Relaxed structures: Sn3SiGe2

Biaxial strain was applied to Sn3SiGe2 in the (001) plane. Positive strain is tensile. Indices refer to the conventional cell of the ordered crystal (Imm2). On the tetragonal axes of the simpler crystal in which Si and Ge aren't told apart, (001) is of the type {001}. The atoms and the rest of the lattice relaxed, so that the only stress is the imposed one.

Sn3SiGe2 (Imm2), relaxed in PBE (VASP):
{"group": "Imm2", "cell": {"a": 4.336, "b": 4.366, "c": 18.65}, "sites": [["Ge", "2a", 0, 0, 0.7523], ["Ge", "2b", 0, 0.5, 0.6787], ["Si", "2b", 0, 0.5, 0.3228], ["Sn", "2a", 0, 0, 0.0942], ["Sn", "2a", 0, 0, 0.4029], ["Sn", "2b", 0, 0.5, 0.9991]]}

Sn3SiGe2 (Imm2), relaxed in r2SCAN (VASP):
{"group": "Imm2", "cell": {"a": 4.279, "b": 4.308, "c": 18.395}, "sites": [["Ge", "2a", 0, 0, 0.7519], ["Ge", "2b", 0, 0.5, 0.6786], ["Si", "2b", 0, 0.5, 0.3226], ["Sn", "2a", 0, 0, 0.0943], ["Sn", "2a", 0, 0, 0.4033], ["Sn", "2b", 0, 0.5, 0.9994]]}

Sn3SiGe2 (Imm2), relaxed in LDA (CP2K):
{"group": "Imm2", "cell": {"a": 4.208, "b": 4.233, "c": 17.985}, "sites": [["Ge", "2a", 0, 0, 0.6781], ["Ge", "2b", 0, 0.5, 0.7518], ["Si", "2a", 0, 0, 0.3232], ["Sn", "2a", 0, 0, 0.9994], ["Sn", "2b", 0, 0.5, 0.0936], ["Sn", "2b", 0, 0.5, 0.404]]}

Sn3SiGe2 (Imm2), -2% biaxial strain in the (001) plane, relaxed in PBEsol (GPAW):
{"group": "Imm2", "cell": {"a": 4.181, "b": 4.206, "c": 18.644}, "sites": [["Ge", "2a", 0, 0, 0.752], ["Ge", "2b", 0, 0.5, 0.6786], ["Si", "2b", 0, 0.5, 0.3227], ["Sn", "2a", 0, 0, 0.0942], ["Sn", "2a", 0, 0, 0.4032], ["Sn", "2b", 0, 0.5, 0.9993]]}

Sn3SiGe2 (Imm2), -2% biaxial strain in the (001) plane, relaxed in PBE (VASP):
{"group": "Imm2", "cell": {"a": 4.249, "b": 4.278, "c": 18.973}, "sites": [["Ge", "2a", 0, 0, 0.6787], ["Ge", "2b", 0, 0.5, 0.7523], ["Si", "2a", 0, 0, 0.3227], ["Sn", "2a", 0, 0, 0.9991], ["Sn", "2b", 0, 0.5, 0.0941], ["Sn", "2b", 0, 0.5, 0.403]]}

Sn3SiGe2 (Imm2), -2% biaxial strain in the (001) plane, relaxed in r2SCAN (VASP):
{"group": "Imm2", "cell": {"a": 4.194, "b": 4.222, "c": 18.701}, "sites": [["Ge", "2a", 0, 0, 0.6786], ["Ge", "2b", 0, 0.5, 0.7518], ["Si", "2a", 0, 0, 0.3225], ["Sn", "2a", 0, 0, 0.9994], ["Sn", "2b", 0, 0.5, 0.0943], ["Sn", "2b", 0, 0.5, 0.4033]]}

Sn3SiGe2 (Imm2), -2% biaxial strain in the (001) plane, relaxed in LDA (CP2K):
{"group": "Imm2", "cell": {"a": 4.124, "b": 4.148, "c": 18.285}, "sites": [["Ge", "2a", 0, 0, 0.678], ["Ge", "2b", 0, 0.5, 0.7517], ["Si", "2a", 0, 0, 0.3232], ["Sn", "2a", 0, 0, 0.9994], ["Sn", "2b", 0, 0.5, 0.0936], ["Sn", "2b", 0, 0.5, 0.4041]]}

Sn3SiGe2 (Imm2), -1% biaxial strain in the (001) plane, relaxed in PBEsol (GPAW):
{"group": "Imm2", "cell": {"a": 4.224, "b": 4.249, "c": 18.474}, "sites": [["Ge", "2a", 0, 0, 0.752], ["Ge", "2b", 0, 0.5, 0.6787], ["Si", "2b", 0, 0.5, 0.3227], ["Sn", "2a", 0, 0, 0.0943], ["Sn", "2a", 0, 0, 0.4031], ["Sn", "2b", 0, 0.5, 0.9992]]}

Sn3SiGe2 (Imm2), -1% biaxial strain in the (001) plane, relaxed in PBE (VASP):
{"group": "Imm2", "cell": {"a": 4.292, "b": 4.322, "c": 18.811}, "sites": [["Ge", "2a", 0, 0, 0.6787], ["Ge", "2b", 0, 0.5, 0.7523], ["Si", "2a", 0, 0, 0.3228], ["Sn", "2a", 0, 0, 0.9991], ["Sn", "2b", 0, 0.5, 0.0941], ["Sn", "2b", 0, 0.5, 0.4029]]}

Sn3SiGe2 (Imm2), -1% biaxial strain in the (001) plane, relaxed in r2SCAN (VASP):
{"group": "Imm2", "cell": {"a": 4.237, "b": 4.266, "c": 18.547}, "sites": [["Ge", "2a", 0, 0, 0.7519], ["Ge", "2b", 0, 0.5, 0.6786], ["Si", "2b", 0, 0.5, 0.3225], ["Sn", "2a", 0, 0, 0.0943], ["Sn", "2a", 0, 0, 0.4033], ["Sn", "2b", 0, 0.5, 0.9994]]}

Sn3SiGe2 (Imm2), -1% biaxial strain in the (001) plane, relaxed in LDA (CP2K):
{"group": "Imm2", "cell": {"a": 4.166, "b": 4.19, "c": 18.135}, "sites": [["Ge", "2a", 0, 0, 0.678], ["Ge", "2b", 0, 0.5, 0.7518], ["Si", "2a", 0, 0, 0.3232], ["Sn", "2a", 0, 0, 0.9994], ["Sn", "2b", 0, 0.5, 0.0936], ["Sn", "2b", 0, 0.5, 0.4041]]}

Sn3SiGe2 (Imm2), +1% biaxial strain in the (001) plane, relaxed in PBEsol (GPAW):
{"group": "Imm2", "cell": {"a": 4.309, "b": 4.335, "c": 18.127}, "sites": [["Ge", "2a", 0, 0, 0.752], ["Ge", "2b", 0, 0.5, 0.6788], ["Si", "2b", 0, 0.5, 0.3226], ["Sn", "2a", 0, 0, 0.0944], ["Sn", "2a", 0, 0, 0.403], ["Sn", "2b", 0, 0.5, 0.9992]]}

Sn3SiGe2 (Imm2), +1% biaxial strain in the (001) plane, relaxed in PBE (VASP):
{"group": "Imm2", "cell": {"a": 4.379, "b": 4.409, "c": 18.486}, "sites": [["Ge", "2a", 0, 0, 0.7523], ["Ge", "2b", 0, 0.5, 0.6788], ["Si", "2b", 0, 0.5, 0.3227], ["Sn", "2a", 0, 0, 0.0942], ["Sn", "2a", 0, 0, 0.4028], ["Sn", "2b", 0, 0.5, 0.9991]]}

Sn3SiGe2 (Imm2), +1% biaxial strain in the (001) plane, relaxed in r2SCAN (VASP):
{"group": "Imm2", "cell": {"a": 4.322, "b": 4.352, "c": 18.237}, "sites": [["Ge", "2a", 0, 0, 0.7519], ["Ge", "2b", 0, 0.5, 0.6786], ["Si", "2b", 0, 0.5, 0.3226], ["Sn", "2a", 0, 0, 0.0943], ["Sn", "2a", 0, 0, 0.4032], ["Sn", "2b", 0, 0.5, 0.9994]]}

Sn3SiGe2 (Imm2), +1% biaxial strain in the (001) plane, relaxed in LDA (CP2K):
{"group": "Imm2", "cell": {"a": 4.25, "b": 4.275, "c": 17.83}, "sites": [["Ge", "2a", 0, 0, 0.6782], ["Ge", "2b", 0, 0.5, 0.7518], ["Si", "2a", 0, 0, 0.3231], ["Sn", "2a", 0, 0, 0.9993], ["Sn", "2b", 0, 0.5, 0.0936], ["Sn", "2b", 0, 0.5, 0.4039]]}

Sn3SiGe2 (Imm2), +2% biaxial strain in the (001) plane, relaxed in PBEsol (GPAW):
{"group": "Imm2", "cell": {"a": 4.352, "b": 4.378, "c": 17.95}, "sites": [["Ge", "2a", 0, 0, 0.6789], ["Ge", "2b", 0, 0.5, 0.7521], ["Si", "2a", 0, 0, 0.3225], ["Sn", "2a", 0, 0, 0.9992], ["Sn", "2b", 0, 0.5, 0.0945], ["Sn", "2b", 0, 0.5, 0.4028]]}

Sn3SiGe2 (Imm2), +2% biaxial strain in the (001) plane, relaxed in PBE (VASP):
{"group": "Imm2", "cell": {"a": 4.423, "b": 4.453, "c": 18.317}, "sites": [["Ge", "2a", 0, 0, 0.7523], ["Ge", "2b", 0, 0.5, 0.6788], ["Si", "2b", 0, 0.5, 0.3227], ["Sn", "2a", 0, 0, 0.0942], ["Sn", "2a", 0, 0, 0.4028], ["Sn", "2b", 0, 0.5, 0.9991]]}

Sn3SiGe2 (Imm2), +2% biaxial strain in the (001) plane, relaxed in r2SCAN (VASP):
{"group": "Imm2", "cell": {"a": 4.365, "b": 4.395, "c": 18.08}, "sites": [["Ge", "2a", 0, 0, 0.7519], ["Ge", "2b", 0, 0.5, 0.6787], ["Si", "2b", 0, 0.5, 0.3226], ["Sn", "2a", 0, 0, 0.0944], ["Sn", "2a", 0, 0, 0.4032], ["Sn", "2b", 0, 0.5, 0.9993]]}

Sn3SiGe2 (Imm2), +2% biaxial strain in the (001) plane, relaxed in LDA (CP2K):
{"group": "Imm2", "cell": {"a": 4.292, "b": 4.317, "c": 17.673}, "sites": [["Ge", "2a", 0, 0, 0.7518], ["Ge", "2b", 0, 0.5, 0.6782], ["Si", "2b", 0, 0.5, 0.3231], ["Sn", "2a", 0, 0, 0.0937], ["Sn", "2a", 0, 0, 0.4038], ["Sn", "2b", 0, 0.5, 0.9993]]}

Sn3SiGe2 (Imm2), +2% biaxial strain in the (001) plane, other dimensions held, relaxed in PBEsol (GPAW):
{"group": "Imm2", "cell": {"a": 4.352, "b": 4.378, "c": 18.302}, "sites": [["Ge", "2a", 0, 0, 0.6786], ["Ge", "2b", 0, 0.5, 0.752], ["Si", "2a", 0, 0, 0.3228], ["Sn", "2a", 0, 0, 0.9992], ["Sn", "2b", 0, 0.5, 0.0942], ["Sn", "2b", 0, 0.5, 0.4031]]}

Sn3SiGe2 (Imm2), +2% biaxial strain in the (001) plane, other dimensions held, relaxed in PBE (VASP):
{"group": "Imm2", "cell": {"a": 4.423, "b": 4.453, "c": 18.65}, "sites": [["Ge", "2a", 0, 0, 0.6786], ["Ge", "2b", 0, 0.5, 0.7523], ["Si", "2a", 0, 0, 0.3229], ["Sn", "2a", 0, 0, 0.9991], ["Sn", "2b", 0, 0.5, 0.0941], ["Sn", "2b", 0, 0.5, 0.403]]}

Sn3SiGe2 (Imm2), +2% biaxial strain in the (001) plane, other dimensions held, relaxed in r2SCAN (VASP):
{"group": "Imm2", "cell": {"a": 4.365, "b": 4.395, "c": 18.391}, "sites": [["Ge", "2a", 0, 0, 0.6784], ["Ge", "2b", 0, 0.5, 0.7519], ["Si", "2a", 0, 0, 0.3228], ["Sn", "2a", 0, 0, 0.9994], ["Sn", "2b", 0, 0.5, 0.0942], ["Sn", "2b", 0, 0.5, 0.4034]]}

Sn3SiGe2 (Imm2), +2% biaxial strain in the (001) plane, other dimensions held, relaxed in LDA (CP2K):
{"group": "Imm2", "cell": {"a": 4.292, "b": 4.317, "c": 17.983}, "sites": [["Ge", "2a", 0, 0, 0.678], ["Ge", "2b", 0, 0.5, 0.7518], ["Si", "2a", 0, 0, 0.3233], ["Sn", "2a", 0, 0, 0.9993], ["Sn", "2b", 0, 0.5, 0.0935], ["Sn", "2b", 0, 0.5, 0.4041]]}
